Relaxed structures: Hf8C4N3

One point defect at a time was put into Hf8C4N3: N-on-C antisite (site 2 of 3); Hf vacancy (next to 2 C and 3 N); O interstitial. The perfect cell has 30 atoms. Its lattice was held, and the atoms relaxed.

Hf8C4N3 (C2/m), relaxed in r2SCAN:
{"group": "C2/m", "cell": {"a": 9.161, "b": 9.179, "c": 6.481, "beta": 134.87}, "sites": [["C", "2a", 0, 0, 0], ["C", "2d", 0, 0.5, 0.5], ["C", "4e", 0.25, 0.25, 0], ["Hf", "4g", 0, 0.2445, 0], ["Hf", "4h", 0, 0.2523, 0.5], ["Hf", "4i", 0.2439, 0, 0.487], ["Hf", "4i", 0.2456, 0, 0.9999], ["N", "2c", 0, 0, 0.5], ["N", "4f", 0.25, 0.25, 0.5]]}

Hf8C4N3 (C2/m), relaxed in PBEsol:
{"group": "C2/m", "cell": {"a": 9.107, "b": 9.12, "c": 6.442, "beta": 134.88}, "sites": [["C", "2a", 0, 0, 0], ["C", "2d", 0, 0.5, 0.5], ["C", "4e", 0.25, 0.25, 0], ["Hf", "4g", 0, 0.2446, 0], ["Hf", "4h", 0, 0.2518, 0.5], ["Hf", "4i", 0.2439, 0, 0.4871], ["Hf", "4i", 0.2456, 0, 0.9998], ["N", "2c", 0, 0, 0.5], ["N", "4f", 0.25, 0.25, 0.5]]}

Hf8C4N3 (C2/m), relaxed in r2SCAN+D3(BJ):
{"group": "C2/m", "cell": {"a": 9.133, "b": 9.15, "c": 6.461, "beta": 134.87}, "sites": [["C", "2a", 0, 0, 0], ["C", "2d", 0, 0.5, 0.5], ["C", "4e", 0.25, 0.25, 0], ["Hf", "4g", 0, 0.2447, 0], ["Hf", "4h", 0, 0.2522, 0.5], ["Hf", "4i", 0.2442, 0, 0.4875], ["Hf", "4i", 0.2458, 0, 0.9999], ["N", "2c", 0, 0, 0.5], ["N", "4f", 0.25, 0.25, 0.5]]}

A neutral N-on-C antisite (site 2 of 3) in Hf8C4N3 (C2/m), 30-atom cell, relaxed in r2SCAN:
{"group": "C2/m", "cell": {"a": 9.186, "b": 9.179, "c": 9.161, "beta": 90.1}, "sites": [["C", "2b", 0, 0.5, 0], ["C", "4e", 0.25, 0.25, 0], ["C", "4f", 0.25, 0.25, 0.5], ["C", "4i", 0.249, 0, 0.2507], ["Hf", "4g", 0, 0.2532, 0], ["Hf", "4h", 0, 0.2511, 0.5], ["Hf", "4i", 0.0061, 0, 0.2494], ["Hf", "4i", 0.0069, 0.5, 0.7509], ["Hf", "4i", 0.2498, 0, 0.0052], ["Hf", "4i", 0.2498, 0, 0.4952], ["Hf", "8j", 0.2498, 0.2446, 0.25], ["N", "2a", 0, 0, 0], ["N", "2c", 0, 0, 0.5], ["N", "2d", 0, 0.5, 0.5], ["N", "8j", 0.0003, 0.2488, 0.7488]]}

A neutral N-on-C antisite (site 2 of 3) in Hf8C4N3 (C2/m), 30-atom cell, relaxed in PBEsol:
{"group": "C2/m", "cell": {"a": 9.129, "b": 9.12, "c": 9.107, "beta": 90.09}, "sites": [["C", "2b", 0, 0.5, 0], ["C", "4e", 0.25, 0.25, 0], ["C", "4f", 0.25, 0.25, 0.5], ["C", "4i", 0.2492, 0, 0.2506], ["Hf", "4g", 0, 0.2525, 0], ["Hf", "4h", 0, 0.251, 0.5], ["Hf", "4i", 0.0061, 0, 0.2495], ["Hf", "4i", 0.0068, 0.5, 0.7506], ["Hf", "4i", 0.2497, 0, 0.0052], ["Hf", "4i", 0.2497, 0, 0.4952], ["Hf", "8j", 0.2498, 0.2447, 0.25], ["N", "2a", 0, 0, 0], ["N", "2c", 0, 0, 0.5], ["N", "2d", 0, 0.5, 0.5], ["N", "8j", 0.0002, 0.249, 0.749]]}

A neutral N-on-C antisite (site 2 of 3) in Hf8C4N3 (C2/m), 30-atom cell, relaxed in r2SCAN+D3(BJ):
{"group": "C2/m", "cell": {"a": 9.158, "b": 9.15, "c": 9.133, "beta": 90.1}, "sites": [["C", "2b", 0, 0.5, 0], ["C", "4e", 0.25, 0.25, 0], ["C", "4f", 0.25, 0.25, 0.5], ["C", "4i", 0.249, 0, 0.2508], ["Hf", "4g", 0, 0.253, 0], ["Hf", "4h", 0, 0.251, 0.5], ["Hf", "4i", 0.0059, 0, 0.2494], ["Hf", "4i", 0.0066, 0.5, 0.7509], ["Hf", "4i", 0.2498, 0, 0.005], ["Hf", "4i", 0.2498, 0, 0.4955], ["Hf", "8j", 0.2498, 0.2449, 0.25], ["N", "2a", 0, 0, 0], ["N", "2c", 0, 0, 0.5], ["N", "2d", 0, 0.5, 0.5], ["N", "8j", 0.0003, 0.2488, 0.7488]]}

A neutral Hf vacancy (next to 2 C and 3 N) in Hf8C4N3 (C2/m), 30-atom cell, relaxed in r2SCAN:
29
Lattice="0.0076 -4.5896 4.593 0.0076 4.5896 4.593 -9.1609 0 -0.0015" pbc="T T T"
Hf -6.95 0 0.024
Hf -2.208 0 0.036
Hf -2.215 -2.278 2.298
Hf -6.934 -2.237 2.299
C -6.795 0 2.308
Hf -4.583 0 2.343
N -2.404 0 2.312
Hf -6.934 2.237 2.299
Hf -2.215 2.278 2.298
Hf -9.15 -2.384 4.597
C -6.886 -2.294 4.595
C -2.256 -2.293 4.595
Hf -4.572 -2.243 4.598
Hf -6.824 0 4.568
C -4.569 0 4.606
Hf -2.319 0 4.558
Hf -4.572 2.243 4.598
C -6.886 2.294 4.595
C -2.256 2.293 4.595
Hf -9.15 2.384 4.597
Hf -4.561 0 6.845
N -4.569 -2.283 6.895
N 0.011 -2.182 6.904
N -6.85 0 6.9
C -2.284 0 6.897
Hf 0.012 0 6.878
N 0.011 2.182 6.904
N -4.569 2.283 6.895
C -9.143 0 9.099

A neutral Hf vacancy (next to 2 C and 3 N) in Hf8C4N3 (C2/m), 30-atom cell, relaxed in PBEsol:
29
Lattice="0.0069 -4.5601 4.5647 0.0069 4.5601 4.5647 -9.1066 0 -0.0003" pbc="T T T"
Hf -6.903 0 0.023
Hf -2.2 0 0.036
Hf -2.206 -2.262 2.284
Hf -6.889 -2.232 2.286
C -6.765 0 2.295
Hf -4.558 0 2.329
N -2.382 0 2.297
Hf -6.889 2.232 2.286
Hf -2.206 2.262 2.284
Hf -6.785 0 4.543
Hf -2.305 0 4.529
Hf -9.096 -2.362 4.571
C -6.842 -2.28 4.568
C -2.246 -2.279 4.566
Hf -4.545 -2.234 4.568
C -4.543 0 4.575
Hf -4.545 2.234 4.568
C -6.842 2.28 4.568
C -2.246 2.279 4.566
Hf -9.096 2.362 4.571
Hf -9.095 0 6.845
Hf -4.536 0 6.8
N -4.542 -2.27 6.852
N 0.009 -2.177 6.859
N -6.813 0 6.858
C -2.269 0 6.854
N 0.009 2.177 6.859
N -4.542 2.27 6.852
C -9.089 0 9.052

A neutral Hf vacancy (next to 2 C and 3 N) in Hf8C4N3 (C2/m), 30-atom cell, relaxed in r2SCAN+D3(BJ):
29
Lattice="0.0075 -4.5752 4.5788 0.0075 4.5752 4.5788 -9.1329 0 -0.0013" pbc="T T T"
Hf -6.927 0 0.024
Hf -2.202 0 0.036
Hf -2.209 -2.269 2.291
Hf -6.912 -2.231 2.292
C -6.777 0 2.301
Hf -4.569 0 2.333
N -2.392 0 2.305
Hf -6.912 2.231 2.292
Hf -2.209 2.269 2.291
Hf -2.309 0 4.544
Hf -9.123 -2.373 4.583
C -6.865 -2.287 4.581
C -2.25 -2.286 4.581
Hf -4.558 -2.238 4.583
Hf -6.806 0 4.554
C -4.555 0 4.592
Hf -4.558 2.238 4.583
C -6.865 2.287 4.581
C -2.25 2.286 4.581
Hf -9.123 2.373 4.583
Hf -4.548 0 6.825
N -4.555 -2.276 6.874
N 0.01 -2.179 6.883
N -6.83 0 6.879
C -2.277 0 6.876
Hf 0.012 0 6.857
N 0.01 2.179 6.883
N -4.555 2.276 6.874
C -9.115 0 9.074

A neutral O interstitial in Hf8C4N3 (C2/m), 30-atom cell, relaxed in r2SCAN:
{"group": "C2/m", "cell": {"a": 9.186, "b": 9.179, "c": 9.161, "beta": 90.1}, "sites": [["C", "2a", 0, 0, 0], ["C", "2d", 0, 0.5, 0.5], ["C", "4i", 0.2495, 0.5, 0.2491], ["C", "8j", 0.0003, 0.2504, 0.2494], ["Hf", "4g", 0, 0.2439, 0], ["Hf", "4h", 0, 0.2563, 0.5], ["Hf", "4i", 0.0004, 0, 0.2439], ["Hf", "4i", 0.0012, 0.5, 0.2533], ["Hf", "4i", 0.242, 0, 0.998], ["Hf", "4i", 0.2428, 0.5, 0.4996], ["Hf", "8j", 0.2496, 0.248, 0.7478], ["N", "4e", 0.25, 0.25, 0], ["N", "4f", 0.25, 0.25, 0.5], ["N", "4i", 0.2479, 0.5, 0.7526], ["O", "2b", 0, 0.5, 0]]}

A neutral O interstitial in Hf8C4N3 (C2/m), 30-atom cell, relaxed in PBEsol:
{"group": "C2/m", "cell": {"a": 9.129, "b": 9.12, "c": 9.107, "beta": 90.09}, "sites": [["C", "2a", 0, 0, 0], ["C", "2d", 0, 0.5, 0.5], ["C", "4i", 0.2498, 0.5, 0.2495], ["C", "8j", 0.0002, 0.25, 0.2498], ["Hf", "4g", 0, 0.245, 0], ["Hf", "4h", 0, 0.2565, 0.5], ["Hf", "4i", 0.0004, 0, 0.2436], ["Hf", "4i", 0.0009, 0.5, 0.2524], ["Hf", "4i", 0.2428, 0.5, 0.4998], ["Hf", "4i", 0.2431, 0, 0.9983], ["Hf", "8j", 0.2497, 0.2485, 0.7479], ["N", "4e", 0.25, 0.25, 0], ["N", "4f", 0.25, 0.25, 0.5], ["N", "4i", 0.2487, 0.5, 0.7517], ["O", "2b", 0, 0.5, 0]]}

A neutral O interstitial in Hf8C4N3 (C2/m), 30-atom cell, relaxed in r2SCAN+D3(BJ):
{"group": "C2/m", "cell": {"a": 9.158, "b": 9.15, "c": 9.133, "beta": 90.1}, "sites": [["C", "2a", 0, 0, 0], ["C", "2d", 0, 0.5, 0.5], ["C", "4i", 0.2495, 0.5, 0.2492], ["C", "8j", 0.0003, 0.2504, 0.2494], ["Hf", "4g", 0, 0.244, 0], ["Hf", "4h", 0, 0.256, 0.5], ["Hf", "4i", 0.0004, 0, 0.2442], ["Hf", "4i", 0.0012, 0.5, 0.2532], ["Hf", "4i", 0.2422, 0, 0.998], ["Hf", "4i", 0.2431, 0.5, 0.4997], ["Hf", "8j", 0.2496, 0.2481, 0.7479], ["N", "4e", 0.25, 0.25, 0], ["N", "4f", 0.25, 0.25, 0.5], ["N", "4i", 0.2479, 0.5, 0.7525], ["O", "2b", 0, 0.5, 0]]}
